Trigonal Li3TeS3F from first principles

This crystal was derived from Cu3TeS3F (R3m) by replacing Cu by Li.

PBEsol: plane-wave DFT (Quantum ESPRESSO), gave the structure
HSE06: hybrid DFT (VASP), relaxed for itself
SevenNet-l3i5: machine-learned potential, relaxed for itself

Computing times, on virtual CPUs of a shared Intel Xeon server
Method | k-points | One run
PBEsol (Quantum ESPRESSO) | 5×5×5 | 1.9 min on 2 CPUs
r2SCAN (VASP) | 5×5×5 | not given
HSE06 (VASP) | 3×3×3 | not given
SevenNet-l3i5 | n/a | under 1 s on 1 CPU
One run is the wall time to compute the 8-atom cell from scratch, at fixed geometry with those k-points, plus any analysis of its bands, orbitals and charges, which differs between methods. Semilocal runs correct the energies, forces and stresses of HSE06 (VASP) for a coarse k-mesh, and a single run's time leaves them out.

Spin-orbit coupling is left out of the properties listed below, though the crystal holds Te. The formation energy's elemental references include the S8 molecule. The HSE06 k-mesh is coarse, which can put its gap about 0.05 eV off.

data_Li3TeS3F
_symmetry_space_group_name_H-M 'R3m'
_symmetry_Int_Tables_number 160
_cell_length_a 7.236
_cell_length_b 7.236
_cell_length_c 10.698
_cell_angle_alpha 90
_cell_angle_beta 90
_cell_angle_gamma 120
loop_
_atom_site_label
_atom_site_fract_x
_atom_site_fract_y
_atom_site_fract_z
F1 0 0 0.3468
S1 0.3211 0.1605 0.1015
Li1 0.1892 0.3784 0
Te1 0 0 0.6771

Li has 1 F at 1.81 and 3 S at 2.47 to 2.49 Å; Te has 3 S at 2.37 Å.

At 0 K, PBEsol finds no imaginary vibration at the zone centre.

Band gap (eV): PBEsol gives 1.91, HSE06 gives 3.44
Formation energy (eV/atom): PBEsol gives −1.201, HSE06 gives −1.299, SevenNet-l3i5 gives −1.229
Volume per atom (Å³): PBEsol gives 20.21, HSE06 gives 20.69, SevenNet-l3i5 gives 21.79
Bulk modulus (GPa): PBEsol gives 25, SevenNet-l3i5 gives 18
Harmonic-mean electron mass (m_e): HSE06 gives 0.451

In PBEsol the gap is indirect; the valence edge is mainly S p; the conduction edge is mainly S p and Te p. In VASP, PBEsol gives a band gap of 2.08 eV.